Relaxed structures: La2Ti2O7

In La2Ti2O7, one Ti atom in 8 (site 2 of 2) was replaced by Sc, V or Nb. All runs used one cell of 44 atoms, in which the atoms and the lattice relaxed.

Sc substituting for Ti (site 2 of 2) in La2Ti2O7 (Cmc21), 1 in 8, relaxed in r2SCAN:
44
Lattice="-3.9412 -0.0131 5.5756 -3.9327 0.0204 -5.5698 -1.9565 -12.7956 0.0394" pbc="T T T"
Ti -5.871 -8.597 -4.311
Ti -3.975 -1.503 -4.244
O -3.989 -5.013 -3.276
O -5.788 -7.19 -3.089
O -5.774 -12.488 -2.882
O -3.938 -2.346 -2.494
O -6.3 -9.774 -2.425
Ti -3.944 -4.194 -1.717
O -1.963 -4.012 -1.613
La -3.971 -7.891 -1.524
Ti -5.892 -11.223 -1.387
O -3.996 -11.062 -1.403
O -5.899 -3.903 -1.357
La -1.959 -1.479 -1.395
La -5.884 -1.39 -1.387
O -7.798 -11.739 -1.194
O -3.946 -5.665 -0.534
O -7.86 -5.573 -0.494
O -6.031 -7.609 -0.182
O -1.822 -7.605 -0.235
O -3.743 -0.236 -0.154
O -0.163 -0.24 -0.134
O -8.133 -2.884 0.192
O -3.689 -2.911 0.203
O -5.935 -10.408 0.379
O -1.932 -10.4 0.503
La -1.957 -5.212 0.828
La -5.917 -5.312 0.924
O -3.893 -8.65 1.133
Ti -6 -8.661 1.34
Ti -3.885 -1.501 1.334
O -5.912 -1.362 1.259
La -7.864 -11.51 1.414
La -3.947 -11.331 1.515
O -1.961 -1.166 1.637
O -7.858 -9.004 1.698
O -3.88 -5.227 2.377
O -6.006 -7.183 2.488
O -6.031 -12.581 2.619
O -5.433 -9.756 2.968
O -3.92 -2.396 3.056
La -3.923 -7.681 3.688
Ti -3.921 -4.209 3.85
Sc -5.894 -11.277 4.229

Sc substituting for Ti (site 2 of 2) in La2Ti2O7 (Cmc21), 1 in 8, relaxed in PBEsol:
44
Lattice="-3.9218 -0.0182 5.529 -3.9134 0.0258 -5.5232 -1.9463 -12.6994 0.0513" pbc="T T T"
Ti -5.836 -8.53 -4.258
Ti -3.953 -1.477 -4.205
O -3.978 -4.972 -3.254
O -5.752 -7.125 -3.042
O -5.749 -12.388 -2.87
O -3.919 -2.321 -2.468
O -6.296 -9.687 -2.398
Ti -3.932 -4.163 -1.689
O -1.952 -4 -1.607
La -3.95 -7.844 -1.485
Ti -5.856 -11.143 -1.367
O -3.975 -10.94 -1.401
La -5.858 -1.37 -1.385
O -5.87 -3.861 -1.312
La -1.948 -1.497 -1.349
O -7.764 -11.647 -1.178
O -3.934 -5.634 -0.512
O -7.814 -5.542 -0.474
O -6.002 -7.545 -0.173
O -1.811 -7.538 -0.228
O -3.726 -0.232 -0.183
O -0.161 -0.24 -0.157
O -8.124 -2.867 0.185
O -3.634 -2.893 0.193
O -5.907 -10.34 0.397
O -1.923 -10.334 0.518
La -1.948 -5.184 0.818
La -5.889 -5.289 0.936
O -3.876 -8.582 1.117
O -5.881 -1.352 1.228
Ti -5.968 -8.603 1.344
Ti -3.87 -1.479 1.322
La -7.826 -11.431 1.407
La -3.924 -11.236 1.531
O -1.952 -1.137 1.617
O -7.822 -8.95 1.713
O -3.854 -5.211 2.36
O -5.983 -7.126 2.491
O -5.998 -12.476 2.588
O -5.373 -9.674 2.96
O -3.899 -2.377 3.032
La -3.901 -7.619 3.659
Ti -3.897 -4.183 3.83
Sc -5.871 -11.192 4.199

V substituting for Ti (site 2 of 2) in La2Ti2O7 (Cmc21), 1 in 8, spin-polarized, relaxed in r2SCAN:
44
Lattice="-3.9056 0.0056 5.5647 -3.9076 -0.0062 -5.566 -1.9543 -12.8061 -0.0136" pbc="T T T"
Ti -5.866 -8.664 -4.466
Ti -3.891 -1.555 -4.234
O -5.861 -7.18 -3.269
O -3.84 -5.192 -3.113
O -5.952 -12.555 -2.913
O -5.909 -9.84 -2.525
O -3.892 -2.371 -2.46
La -3.899 -7.581 -1.913
Ti -3.893 -4.159 -1.644
O -5.86 -4.017 -1.572
Ti -5.888 -11.267 -1.456
O -3.909 -11.542 -1.373
La -5.868 -1.353 -1.434
La -1.949 -1.299 -1.442
O -1.953 -3.858 -1.293
O -7.818 -11.561 -1.226
O -1.949 -7.666 -0.382
O -5.866 -7.599 -0.392
O -7.846 -5.605 -0.437
O -3.874 -5.605 -0.438
O -3.876 -0.276 -0.111
O -5.86 -10.437 0.327
O -1.95 -10.445 0.318
O -7.581 -2.978 0.272
O -4.135 -2.985 0.282
La -5.86 -5.136 0.857
La -1.954 -5.151 0.976
Ti -5.857 -8.615 1.065
La -3.898 -11.479 1.307
O -3.921 -8.871 1.336
Ti -3.924 -1.552 1.332
La -7.817 -11.444 1.372
O -7.8 -8.877 1.379
O -1.952 -1.426 1.406
O -5.861 -1.162 1.544
O -5.859 -7.21 2.298
O -3.974 -5.19 2.453
O -5.761 -12.547 2.667
O -5.825 -9.869 3.128
O -3.922 -2.368 3.105
La -3.913 -7.585 3.647
Ti -3.922 -4.158 3.922
V -5.83 -11.251 4.1
O -3.94 -0.26 5.449

V substituting for Ti (site 2 of 2) in La2Ti2O7 (Cmc21), 1 in 8, spin-polarized, relaxed in PBEsol:
44
Lattice="-3.8936 0.0047 5.499 -3.8956 -0.005 -5.5003 -1.9478 -12.7267 -0.0112" pbc="T T T"
Ti -5.85 -8.623 -4.386
Ti -3.88 -1.519 -4.184
O -5.848 -7.135 -3.192
O -3.822 -5.18 -3.074
O -5.935 -12.49 -2.919
O -5.864 -9.8 -2.52
O -3.877 -2.354 -2.437
La -3.883 -7.513 -1.878
Ti -3.883 -4.128 -1.611
O -5.841 -4.003 -1.579
O -3.89 -11.492 -1.371
Ti -5.87 -11.223 -1.433
La -5.847 -1.379 -1.378
La -1.943 -1.3 -1.417
O -7.8 -11.491 -1.243
O -1.947 -3.825 -1.25
O -1.95 -7.592 -0.356
O -5.84 -7.538 -0.379
O -7.82 -5.574 -0.41
O -3.863 -5.571 -0.41
O -3.872 -0.263 -0.151
O -7.509 -2.942 0.241
O -4.175 -2.946 0.248
O -5.841 -10.376 0.33
O -1.943 -10.379 0.3
La -5.841 -5.114 0.857
La -1.949 -5.166 0.982
Ti -5.839 -8.566 1.074
La -3.882 -11.399 1.309
Ti -3.913 -1.518 1.315
O -1.946 -1.417 1.343
La -7.797 -11.357 1.377
O -7.774 -8.81 1.371
O -3.91 -8.827 1.357
O -5.842 -1.126 1.512
O -5.835 -7.153 2.297
O -3.967 -5.17 2.425
O -5.741 -12.472 2.598
O -5.829 -9.813 3.088
O -3.911 -2.346 3.064
La -3.905 -7.519 3.629
Ti -3.911 -4.125 3.891
V -5.814 -11.208 4.049
O -3.919 -0.246 5.342

Nb substituting for Ti (site 2 of 2) in La2Ti2O7 (Cmc21), 1 in 8, spin-polarized, relaxed in r2SCAN:
44
Lattice="-3.9417 0.0089 5.5527 -3.9441 -0.0065 -5.5544 -1.9677 -12.8527 -0.018" pbc="T T T"
Ti -5.95 -8.68 -4.353
Ti -3.913 -1.507 -4.193
O -5.961 -7.222 -3.161
O -3.905 -5.242 -3.144
O -5.974 -12.584 -3.001
O -5.576 -9.891 -2.528
O -3.941 -2.405 -2.496
La -3.932 -7.667 -1.918
Ti -3.937 -4.216 -1.673
O -7.869 -11.308 -1.462
O -5.912 -4.035 -1.538
Ti -5.894 -11.338 -1.449
O -1.972 -3.937 -1.356
La -1.992 -1.452 -1.359
O -3.94 -11.754 -1.29
La -5.894 -1.531 -1.312
O -3.926 -5.617 -0.451
O -7.905 -5.635 -0.447
O -5.827 -7.622 -0.322
O -2.064 -7.648 -0.286
O -7.752 -0.208 -0.201
O -4.065 -0.234 -0.191
O -7.711 -2.89 0.197
O -4.116 -2.908 0.195
O -5.888 -10.457 0.327
O -1.986 -10.447 0.339
La -5.903 -5.254 0.871
La -1.985 -5.273 0.936
Ti -5.908 -8.673 1.134
O -7.878 -8.765 1.168
La -3.936 -11.529 1.349
Ti -3.972 -1.505 1.332
O -1.969 -1.313 1.285
La -7.889 -11.413 1.419
O -5.913 -1.194 1.549
O -3.937 -8.993 1.559
O -5.866 -7.232 2.364
O -3.983 -5.169 2.408
O -5.844 -12.569 2.546
O -6.239 -9.837 3.045
O -3.942 -2.37 3.071
La -3.961 -7.668 3.807
Ti -3.951 -4.176 3.886
Nb -5.9 -11.339 4.119

Nb substituting for Ti (site 2 of 2) in La2Ti2O7 (Cmc21), 1 in 8, spin-polarized, relaxed in PBEsol:
44
Lattice="-3.9233 0.0066 5.5039 -3.9259 -0.0041 -5.5057 -1.9582 -12.7806 -0.0125" pbc="T T T"
Ti -5.923 -8.636 -4.295
Ti -3.898 -1.484 -4.155
O -5.937 -7.177 -3.108
O -3.887 -5.227 -3.113
O -5.943 -12.499 -2.995
O -5.523 -9.836 -2.511
O -3.925 -2.386 -2.473
La -3.912 -7.608 -1.896
Ti -3.918 -4.19 -1.645
O -7.829 -11.227 -1.474
O -5.885 -4.019 -1.511
Ti -5.866 -11.285 -1.436
O -3.923 -11.694 -1.288
O -1.964 -3.915 -1.323
La -5.867 -1.547 -1.268
La -1.983 -1.452 -1.343
O -7.869 -5.612 -0.422
O -3.907 -5.599 -0.431
O -5.798 -7.569 -0.311
O -2.057 -7.59 -0.273
O -7.716 -0.207 -0.225
O -4.046 -0.231 -0.222
O -7.668 -2.868 0.181
O -4.103 -2.89 0.181
O -5.861 -10.407 0.32
O -1.977 -10.392 0.334
La -1.978 -5.273 0.936
La -5.874 -5.249 0.87
Ti -5.878 -8.631 1.142
O -7.842 -8.714 1.154
La -3.916 -11.463 1.336
Ti -3.95 -1.484 1.321
O -1.959 -1.29 1.255
La -7.853 -11.33 1.424
O -5.885 -1.173 1.521
O -3.92 -8.955 1.574
O -5.836 -7.186 2.364
O -3.966 -5.154 2.391
O -5.819 -12.489 2.498
O -6.235 -9.78 3.011
O -3.922 -2.352 3.044
La -3.944 -7.609 3.792
Ti -3.934 -4.149 3.868
Nb -5.869 -11.287 4.08
